Computed properties of BaMnIrP2 (I-4m2)

BaMnIrP2 was modelled from BaMnRuP2 (I-4m2) by replacing Ru by Ir.

The geometry is from PBEsol (VASP, 520 eV cutoff) under symmetry constraints. Single-point runs followed with the hybrid HSE06 (our DFT code). Values from the machine-learned potential PET-OMat-S and rMS-RPBEl (VASP) follow a separate relaxation.

Computing times, on virtual CPUs of a shared AMD EPYC server
Method | k-points | One run
PBEsol (VASP) | 9×9×9 | not given
rMS-RPBEl (VASP) | 9×9×9 | not given
r2SCAN+rVV10 (our DFT code) | 9×9×9 | 44 s on 1 CPU
HSE06 (our DFT code) | 7×7×7 | 53 s on 4 CPUs
RPA@PBEsol (VASP) | n/a | not given
PET-OMat-S | n/a | 1.2 s on 1 CPU
PBEsol+DMFT (w2dynamics) | 12×12×12 | not given
One run is the wall time to compute the 5-atom cell from scratch, at fixed geometry with those k-points, plus any analysis of its bands, orbitals and charges, which differs between methods. The RPA's time for a cell covers about twenty starts of its program, on the primitive cell and several k-meshes, which count as one run. DMFT's k-points and times are for primitive cells, which can have fewer atoms, and one run covers its bands and all the iterations of its loop.

The properties listed below are for a state with no moment on Mn. The formation energy's elemental references include antiferromagnetic fcc Mn and orthorhombic P. HSE06 tends to make a metal's bands too wide and its moments too large, so a GGA is often nearer to measurement. rMS-RPBEl is a regularised meta-GGA “made simple”, meant for molecules on metals. The density of states is a broadened average over interpolated bands, and can be 20% or more from the value at the Fermi level itself.

Formation energy (eV/atom): PBEsol gives −0.900, PET-OMat-S gives −0.864
Volume per atom (Å³): PBEsol gives 18.67, PET-OMat-S gives 19.74, rMS-RPBEl gives 19.33
Bulk modulus (GPa): PET-OMat-S gives 77
Density of states at E_F (states/eV per atom): PBEsol gives 0.56, HSE06 gives 0.38, rMS-RPBEl gives 0.57
Shear modulus (GPa): PET-OMat-S gives 46
Debye temperature from elasticity (K): PET-OMat-S gives 304

It has no band gap in PBEsol, and the states at the Fermi level are mainly Mn d. It has none in HSE06 either. LDA in our DFT code disagrees on the bulk modulus, giving 104 GPa. r2SCAN+rVV10 in our DFT code disagrees on the bulk modulus, giving 101 GPa. The hybrid HSE06 in the program VASP has no result, as it failed a test of convergence. Dynamical mean-field theory (PBEsol+DMFT in w2dynamics; U = 6 eV and J = 0.76 eV on Mn d; a static U of 2 eV on P p) describes the paramagnet at 600 K. Such results depend on U and J, and some true Mott insulators stay metals. The paramagnet is a Fermi liquid. It has a mass enhancement of 1.5 and no large unscreened d moment.

At 0 K, PBEsol in our DFT code finds no imaginary vibration at the zone centre. The RPA's numerical error is about 5 meV per atom in a crystal with a clear gap and 15 in one without (40 in a magnetic metal), or at times three times that, so it doesn't resolve smaller differences. Its formation energies count from magnetic elements whose own energies can be 0.1 to 0.2 eV per atom off. In RPA@PBEsol (VASP), at the PBEsol geometry and so with some strain energy, this crystal's formation energy from the elements is −0.861 eV/atom.

The crystal is tetragonal, I-4m2 (No. 119), with a = 3.923 Å, c = 12.128 Å. Its sites are P 4e (0, 0, 0.3461); Mn 2d (1/2, 0, 1/4); Ir 2c (0, 1/2, 1/4); Ba 2a (0, 0, 0).